Magnetic moments of Eu2SrTi3O9 (P63/mmc)

The starting structure is that of SrMnO3 (P63/mmc), with the Sr on one of its sites replaced by Eu, and Mn replaced by Ti.

Method
VASP relaxed the atoms and the lattice in PBE+U, with PBE PAW potentials (O, Ti_pv, Sr_sv, Eu), a 520 eV cutoff, Gaussian smearing of 0.05 eV, U = 6 eV on Eu f and 5×5×2 k-points along the computed cell's own vectors. The spins are collinear and spin–orbit coupling is left out, so no moment has an orbital part. An atom's moment is the part within a sphere round it, so the atoms' moments needn't add up to the cell's. In a test, a search of spin orders like the one below ended with antiparallel spins for three in four known antiferromagnets, and with parallel ones for seven in eight ferromagnets.

Computing times, on virtual CPUs of a shared Intel Xeon server
Method | k-points | Work | Runs | Total CPU time
PBE+U (VASP) | 5×5×2 | 1 cell of 30 atoms, relaxed | 5 | 21 h
A total includes any relaxation, mostly from another method's geometry, and further runs for band edges, spin states, other properties or references, whose cells and meshes can differ.

A machine-learned potential finds that the relaxed structure, once disturbed, distorts and gains about 12 meV per atom or more. The PBE+U formation energy is against the pure elements, each relaxed by the same method. It includes the fitted corrections of Wang et al. (2021) that the Materials Project uses: −0.687 eV for each O. In a test on known compounds, such values lay typically 0.05 eV per atom from measured enthalpies, and over 0.18 in one case of ten. It doesn't show whether the crystal is stable against other compounds.

Structure
The crystal is hexagonal, P63/mmc (No. 194), with a = 5.624 Å, c = 13.873 Å. These and the sites are of the conventional cell, and the computed one has 30 atoms.

Element | Site | Position | Spin moment in PBE+U (μB)
O | 6h | 0.5103, 0.0205, 1/4 | −0.01
O | 12k | 0.3285, 0.1642, 0.0824 | −0.01
Ti | 2a | 0, 0, 0 | 0.03
Ti | 4f | 2/3, 1/3, 0.1527 | 0.03
Sr | 2b | 0, 0, 1/4 | 0.00
Eu | 4f | 1/3, 2/3, 0.1064 | 6.70

Results
Property | Method and value
Net spin moment of the 30-atom cell | PBE+U gives 28.00 μB
Formation energy | PBE+U gives −3.501 eV/atom
Volume | PBE+U gives 12.67 Å³ per atom

In PBE+U the state given has parallel spins, and a gap at the computed k-points. Its spins started with sizes of 0.6 μB on Ti and 7 μB on Eu. The crystal was first relaxed from a start with parallel spins, and two other patterns of signs were then tried at that geometry. The first state is the one given. The nearest other had antiparallel spins that cancel, and lay within 1 meV per atom of Eu of it, above or below. So small a difference leaves the true order open. The relaxation kept the symmetry of the atoms and their starting spins. Any distortions of under 0.02 Å were then averaged out.